Crystal record: Cs2SnCoO3 (Pnma)

The starting structure is that of Cs2Sn2O3 (Pnma), with the Sn on one of its sites replaced by Co.

VASP relaxed the atoms and the lattice in PBE+U, with PBE PAW potentials (O, Co, Sn_d, Cs_sv), a 520 eV cutoff, Gaussian smearing of 0.05 eV, U = 3.32 eV on Co d and 2×4×3 k-points along the computed cell's own vectors. r2SCAN was run once at that geometry, with no U, from the same starting spins. The spins are collinear and spin–orbit coupling is left out, so no moment has an orbital part. An atom's moment is the part within a sphere round it, so the atoms' moments needn't add up to the cell's. In a test, such moments on V to Ni lay typically 0.2 to 0.4 μB from measured ordered moments. In a test, a search of spin orders like the one below ended with antiparallel spins for three in four known antiferromagnets, and with parallel ones for seven in eight ferromagnets.

Computing times, on virtual CPUs of a shared Intel Xeon server
Method | k-points | Work | Runs | Total CPU time
PBE+U (VASP) | 2×4×3 | 1 cell of 28 atoms, relaxed | 8 | 15 h
r2SCAN (VASP) | 2×4×3 | 1 cell of 28 atoms, fixed geometry | 1 | 4 h
A total includes any relaxation, mostly from another method's geometry, and further runs for band edges, spin states, other properties or references, whose cells and meshes can differ.

A machine-learned potential finds that the relaxed structure, once disturbed, distorts and gains about 10 meV per atom or more. The PBE+U formation energy is against the pure elements, each relaxed by the same method but with no U on Co. It includes the fitted corrections of Wang et al. (2021) that the Materials Project uses: −0.687 eV for each O and −1.638 eV for each Co. In a test on known compounds, such values lay typically 0.05 eV per atom from measured enthalpies, and over 0.18 in one case of ten. It doesn't show whether the crystal is stable against other compounds.

Property | Method and value
Net spin moment of the 28-atom cell | PBE+U gives 12.00 μB, r2SCAN gives 12.01 μB
Formation energy | PBE+U gives −1.525 eV/atom
Volume | PBE+U gives 26.58 Å³ per atom

In PBE+U the state given has parallel spins, and a gap at the computed k-points. Its spins started with sizes of 4 μB on Co. The crystal was first relaxed from a start with parallel spins, and two other patterns of signs were then tried at that geometry. The first state is the one given. The nearest other had antiparallel spins that cancel, and lay within 1 meV per atom of Co of it, above or below. So small a difference leaves the true order open. The relaxation kept the symmetry of the atoms and their starting spins. Any distortions of under 0.02 Å were then averaged out.

The crystal is orthorhombic (Pnma). Its 28-atom cell in fractional coordinates:
a, b, c = 12.83, 6.367, 9.112 Å; α, β, γ = 90°, 90°, 90°
O 0.3044 0.0155 0.2425
O 0.6956 0.5155 0.7575
O 0.1956 0.9845 0.7425
O 0.8044 0.4845 0.2575
O 0.6956 0.9845 0.7575
O 0.3044 0.4845 0.2425
O 0.8044 0.0155 0.2575
O 0.1956 0.5155 0.7425
O 0.1544 0.25 0.0269
O 0.8456 0.75 0.9731
O 0.3456 0.75 0.5269
O 0.6544 0.25 0.4731
Co 0.1785 0.25 0.8149
Co 0.8215 0.75 0.1851
Co 0.3215 0.75 0.3149
Co 0.6785 0.25 0.6851
Sn 0.3129 0.25 0.0844
Sn 0.6871 0.75 0.9156
Sn 0.1871 0.75 0.5844
Sn 0.8129 0.25 0.4156
Cs 0.392 0.25 0.5246
Cs 0.608 0.75 0.4754
Cs 0.108 0.75 0.0246
Cs 0.892 0.25 0.9754
Cs 0.1078 0.25 0.3528
Cs 0.8922 0.75 0.6472
Cs 0.3922 0.75 0.8528
Cs 0.6078 0.25 0.1472

Spin moments in μB, in the same order of atoms:
PBE+U: 0.11 0.11 0.11 0.11 0.11 0.11 0.11 0.11 0.09 0.09 0.09 0.09 2.58 2.58 2.58 2.58 0.02 0.02 0.02 0.02 0.00 0.00 0.00 0.00 0.00 0.00 0.00 0.00
r2SCAN: 0.15 0.15 0.15 0.15 0.15 0.15 0.15 0.15 0.12 0.12 0.12 0.12 2.54 2.54 2.54 2.54 0.02 0.02 0.02 0.02 0.00 0.00 0.00 0.00 0.00 0.00 0.00 0.00